Relaxed structures: Sc4InN5

The amount of Ca in Sc4InN5 was varied, by putting it in place of one Sc atom (site 2 of 2) in cells of 30 and 10 atoms. In each cell the atoms and the lattice relaxed.

Ca substituting for Sc (site 2 of 2) in Sc4InN5 (R-3m), 8.33% Ca, relaxed in LDA (VASP):
30
Lattice="0 -0.0002 5.5276 4.7846 -0.0001 2.7638 0 12.8956 -1.8429" pbc="T T T"
N 0.073 3.956 0.042
Sc 0.003 7.734 0.002
N 0 11.476 0
N 1.52 1.305 0.878
Sc 1.598 5.18 0.923
N 1.597 9 0.921
In 1.601 12.891 0.917
Sc 0 2.612 1.842
Ca 3.19 2.569 1.842
N 0 6.483 1.842
N 3.19 6.467 1.843
Sc 0.005 10.295 1.84
Sc 3.19 10.293 1.848
N 1.522 3.956 2.806
Sc 1.592 7.734 2.766
N 1.595 11.476 2.764
N 0.075 1.305 3.641
Sc 3.19 5.18 3.682
N 3.19 9 3.685
In 3.19 12.891 3.692
N 3.19 1.305 3.771
Sc 1.595 2.612 4.606
N 1.594 6.483 4.606
Sc 1.59 10.295 4.604
N 3.19 3.955 5.443
Sc 3.19 7.738 5.525
N 3.19 11.514 5.527
N 4.782 9 6.448
In 4.778 12.89 6.445
Sc 4.781 5.18 6.451

Ca substituting for Sc (site 2 of 2) in Sc4InN5 (R-3m), 25% Ca, spin-polarized, relaxed in LDA (VASP):
10
Lattice="-1.6042 0 -2.7785 -1.6042 0 2.7785 1.6042 13.2031 0.9262" pbc="T T T"
Ca -1.604 2.677 -0.926
N 0 4.239 0
Sc 0 7.935 0
N 0 11.682 0
N -1.604 1.145 0.926
Sc -1.604 5.367 0.926
N -1.604 9.221 0.926
In -1.604 13.122 0.926
N 0 6.73 1.852
Sc 0 10.5 1.852
